Relaxed structures: TiRuSi

In TiRuSi, one Si atom in 8 was replaced by Al, Ge or As. All runs used one cell of 24 atoms, in which the atoms and the lattice relaxed.

TiRuSi (Pnma), relaxed in HISS:
{"group": "Pnma", "cell": {"a": 6.09, "b": 3.97, "c": 7.009}, "sites": [["Ru", "4c", 0.1642, 0.75, 0.4468], ["Si", "4c", 0.2189, 0.25, 0.6205], ["Ti", "4c", 0.0026, 0.75, 0.8063]]}

Al substituting for Si in TiRuSi (Pnma), 1 in 8, relaxed in r2SCAN:
24
Lattice="-6.1326 -4.0407 -0.0016 6.1326 -4.0407 0.0016 0.0021 4.0407 7.0556" pbc="T T T"
Ru -2.056 -3.031 0.319
Ru 4.062 -3.031 0.4
Si -4.396 -3.031 0.828
Si 1.656 -3.031 0.805
Ti -0.024 -5.085 1.364
Ti -0.024 -0.976 1.364
Ti 3.022 -1.075 2.156
Ti -3.11 -0.945 2.154
Al -1.397 -3.031 2.705
Si 4.795 -3.031 2.713
Ru 1.05 1.01 3.14
Ru 1.067 -3.031 3.153
Ru -0.966 -5.084 3.941
Ru -0.966 -0.977 3.941
Si -4.76 -1.011 4.368
Si 1.373 -1.009 4.369
Ti -3.092 -3.031 4.949
Ti 3.077 -3.031 4.902
Ti 0.005 -3.031 5.647
Ti -0.014 1.01 5.664
Si -1.709 -1.025 6.22
Si 4.424 -0.996 6.221
Ru -4.063 -1.014 6.671
Ru 2.069 -1.007 6.673

Al substituting for Si in TiRuSi (Pnma), 1 in 8, relaxed in PBEsol:
24
Lattice="-6.0141 -4.0019 -0.0055 6.0141 -4.0019 0.0055 0.0066 4.0019 7.1275" pbc="T T T"
Ru -1.979 -3.001 0.316
Ru 4 -3.001 0.409
Si -4.323 -3.001 0.843
Si 1.577 -3.001 0.806
Ti -0.095 -5.043 1.354
Ti -0.095 -0.96 1.354
Ti 2.886 -1.092 2.202
Ti -3.128 -0.909 2.196
Al -1.42 -3.001 2.726
Si 4.689 -3.001 2.739
Ru 1.07 -3.001 3.184
Ru 1.075 1 3.174
Ru -0.938 -5.035 3.976
Ru -0.938 -0.967 3.976
Si -4.637 -1 4.441
Si 1.377 -1.001 4.446
Ti -2.992 -3.001 5.009
Ti 3.063 -3.001 4.952
Ti 0.056 -3.001 5.716
Ti 0.024 1 5.712
Si -1.64 -1.019 6.255
Si 4.374 -0.982 6.261
Ru -3.971 -1.002 6.738
Ru 2.043 -0.999 6.744

Al substituting for Si in TiRuSi (Pnma), 1 in 8, relaxed in HSE06:
24
Lattice="-6.1286 -4.0371 -0.0011 6.1286 -4.0371 0.0011 0.0016 4.0371 6.9944" pbc="T T T"
Ru -2.056 -3.028 0.305
Ru 4.065 -3.028 0.378
Si -4.377 -3.028 0.831
Si 1.678 -3.028 0.812
Ti 0.002 -5.079 1.355
Ti 0.002 -0.977 1.355
Ti 3.049 -1.063 2.137
Ti -3.079 -0.956 2.136
Al -1.373 -3.028 2.671
Si 4.803 -3.028 2.679
Ru 1.067 -3.028 3.144
Ru 1.041 1.009 3.126
Ru -0.979 -5.081 3.888
Ru -0.979 -0.975 3.888
Si -4.778 -1.011 4.333
Si 1.35 -1.007 4.334
Ti -3.103 -3.028 4.894
Ti 3.057 -3.028 4.855
Ti -0.011 -3.028 5.603
Ti -0.028 1.009 5.625
Si -1.725 -1.021 6.159
Si 4.404 -0.998 6.16
Ru -4.07 -1.014 6.63
Ru 2.059 -1.005 6.631

Ge substituting for Si in TiRuSi (Pnma), 1 in 8, relaxed in r2SCAN:
24
Lattice="-6.1235 -3.9815 -0.0087 6.1235 -3.9815 0.0087 0.0106 3.9815 7.1411" pbc="T T T"
Ru -2.052 -2.986 0.332
Ru 4.064 -2.986 0.416
Si 1.679 -2.986 0.832
Si -4.408 -2.986 0.86
Ti -0.061 -4.988 1.362
Ti -0.061 -0.984 1.362
Ti 2.978 -1.044 2.205
Ti -3.146 -0.947 2.197
Ge -1.42 -2.986 2.712
Si 4.784 -2.986 2.725
Ru 1.042 -2.986 3.176
Ru 1.029 0.995 3.173
Ru -0.962 -5.003 3.99
Ru -0.962 -0.969 3.99
Si -4.747 -0.997 4.437
Si 1.376 -0.994 4.445
Ti 3.136 -2.986 4.942
Ti -3.033 -2.986 4.975
Ti 0.084 -2.986 5.772
Ti 0.029 0.995 5.753
Si -1.69 -1.01 6.271
Si 4.434 -0.981 6.279
Ru -4.045 -0.992 6.739
Ru 2.079 -0.998 6.748

Ge substituting for Si in TiRuSi (Pnma), 1 in 8, relaxed in PBEsol:
24
Lattice="-6.0304 -3.936 -0.0113 6.0304 -3.936 0.0113 0.0134 3.936 7.2046" pbc="T T T"
Ru -2.004 -2.952 0.331
Ru 4.016 -2.952 0.415
Si -4.353 -2.952 0.895
Si 1.638 -2.952 0.856
Ti -0.12 -4.925 1.332
Ti -0.12 -0.979 1.332
Ti 2.874 -1.039 2.267
Ti -3.156 -0.929 2.256
Ge -1.414 -2.952 2.714
Si 4.707 -2.952 2.722
Ru 1.043 -2.952 3.208
Ru 1.033 0.984 3.212
Ru -0.948 -4.946 4.015
Ru -0.948 -0.958 4.015
Si -4.659 -0.985 4.511
Si 1.371 -0.983 4.522
Ti 3.141 -2.952 4.947
Ti -2.94 -2.952 4.989
Ti 0.068 0.984 5.836
Ti 0.136 -2.952 5.864
Si -1.649 -1.001 6.292
Si 4.382 -0.967 6.303
Ru -3.982 -0.977 6.806
Ru 2.048 -0.99 6.817

Ge substituting for Si in TiRuSi (Pnma), 1 in 8, relaxed in HSE06:
24
Lattice="-6.1107 -3.9984 -0.0071 6.1107 -3.9984 0.0071 0.0088 3.9984 7.0575" pbc="T T T"
Ru -2.052 -2.999 0.32
Ru 4.055 -2.999 0.391
Si -4.39 -2.999 0.846
Si 1.694 -2.999 0.83
Ti -0.018 -5.008 1.359
Ti -0.018 -0.99 1.359
Ti -3.092 -0.96 2.155
Ti 3.018 -1.039 2.163
Ge -1.398 -2.999 2.686
Si 4.785 -2.999 2.688
Ru 1.038 -2.999 3.158
Ru 1.022 1 3.15
Ru -0.971 -5.028 3.927
Ru -0.971 -0.97 3.927
Si -4.753 -1.002 4.38
Si 1.358 -0.997 4.387
Ti -3.061 -2.999 4.926
Ti 3.092 -2.999 4.895
Ti 0.039 -2.999 5.686
Ti 0.001 1 5.681
Si -1.702 -1.01 6.202
Si 4.409 -0.989 6.21
Ru -4.046 -0.999 6.678
Ru 2.065 -1 6.685

As substituting for Si in TiRuSi (Pnma), 1 in 8, relaxed in r2SCAN:
24
Lattice="-6.1314 -3.9286 -0.0102 6.1314 -3.9286 0.0102 0.0122 3.9286 7.2069" pbc="T T T"
Ru -2.06 -2.946 0.362
Ru 4.067 -2.946 0.432
Si 1.688 -2.946 0.85
Si -4.416 -2.946 0.89
Ti -0.091 -4.926 1.346
Ti -0.091 -0.967 1.346
Ti -3.192 -0.928 2.241
Ti 2.939 -1.036 2.251
As -1.424 -2.946 2.719
Si 4.788 -2.946 2.728
Ru 1.02 -2.946 3.184
Ru 1.017 0.982 3.192
Ru -0.967 -4.932 4.035
Ru -0.967 -0.961 4.035
Si -4.754 -0.98 4.494
Si 1.378 -0.984 4.504
Ti -2.994 -2.946 4.989
Ti 3.195 -2.946 4.956
Ti 0.074 0.982 5.831
Ti 0.138 -2.946 5.87
Si -1.687 -0.996 6.315
Si 4.444 -0.968 6.326
Ru -4.045 -0.974 6.788
Ru 2.086 -0.99 6.798

As substituting for Si in TiRuSi (Pnma), 1 in 8, relaxed in PBEsol:
24
Lattice="-6.0611 -3.9104 -0.0102 6.0611 -3.9104 0.0102 0.012 3.9104 7.2051" pbc="T T T"
Ru -2.038 -2.933 0.361
Ru 4.023 -2.933 0.422
Si -4.387 -2.933 0.901
Si 1.656 -2.933 0.864
Ti -0.109 -4.893 1.333
Ti -0.109 -0.972 1.333
Ti 2.892 -1.024 2.263
Ti -3.169 -0.931 2.253
As -1.423 -2.933 2.713
Si 4.721 -2.933 2.711
Ru 1.007 -2.933 3.191
Ru 1.008 0.978 3.201
Ru -0.958 -4.91 4.024
Ru -0.958 -0.956 4.024
Si -4.682 -0.975 4.503
Si 1.379 -0.981 4.513
Ti 3.178 -2.933 4.939
Ti -2.943 -2.933 4.973
Ti 0.093 0.978 5.846
Ti 0.149 -2.933 5.88
Si -1.653 -0.991 6.302
Si 4.408 -0.965 6.313
Ru -4.002 -0.969 6.795
Ru 2.06 -0.986 6.805

As substituting for Si in TiRuSi (Pnma), 1 in 8, relaxed in HSE06:
24
Lattice="-6.1109 -3.9367 -0.0091 6.1109 -3.9367 0.0091 0.0109 3.9367 7.1337" pbc="T T T"
Ru -2.048 -2.953 0.357
Ru 4.061 -2.953 0.418
Si 1.698 -2.953 0.842
Si -4.395 -2.953 0.87
Ti -0.063 -4.932 1.347
Ti -0.063 -0.973 1.347
Ti 2.96 -1.028 2.21
Ti -3.151 -0.941 2.201
As -1.404 -2.953 2.697
Si 4.783 -2.953 2.707
Ru 1.017 -2.953 3.161
Ru 1.018 0.984 3.165
Ru -0.97 -4.939 3.987
Ru -0.97 -0.966 3.987
Si -4.751 -0.984 4.443
Si 1.36 -0.984 4.452
Ti 3.149 -2.953 4.926
Ti -3.006 -2.953 4.952
Ti 0.098 -2.953 5.79
Ti 0.049 0.984 5.756
Si -1.695 -0.996 6.258
Si 4.416 -0.973 6.268
Ru -4.036 -0.979 6.728
Ru 2.075 -0.99 6.737

As substituting for Si in TiRuSi (Pnma), 1 in 8, relaxed in HISS:
24
Lattice="-6.1029 -3.9297 -0.0088 6.1029 -3.9297 0.0088 0.0106 3.9297 7.0819" pbc="T T T"
Ru -2.048 -2.947 0.362
Ru 4.053 -2.947 0.421
Si -4.389 -2.947 0.849
Si 1.698 -2.947 0.827
Ti -0.05 -4.923 1.354
Ti -0.05 -0.972 1.354
Ti 2.97 -1.023 2.176
Ti -3.132 -0.942 2.167
As -1.402 -2.947 2.688
Si 4.777 -2.947 2.7
Ru 1.008 -2.947 3.133
Ru 1.013 0.982 3.135
Ru -0.969 -4.927 3.963
Ru -0.969 -0.968 3.963
Si -4.747 -0.983 4.397
Si 1.356 -0.982 4.406
Ti -3.009 -2.947 4.93
Ti 3.131 -2.947 4.908
Ti 0.084 -2.947 5.731
Ti 0.043 0.982 5.701
Si -1.694 -0.992 6.226
Si 4.409 -0.973 6.235
Ru -4.029 -0.979 6.674
Ru 2.074 -0.986 6.683
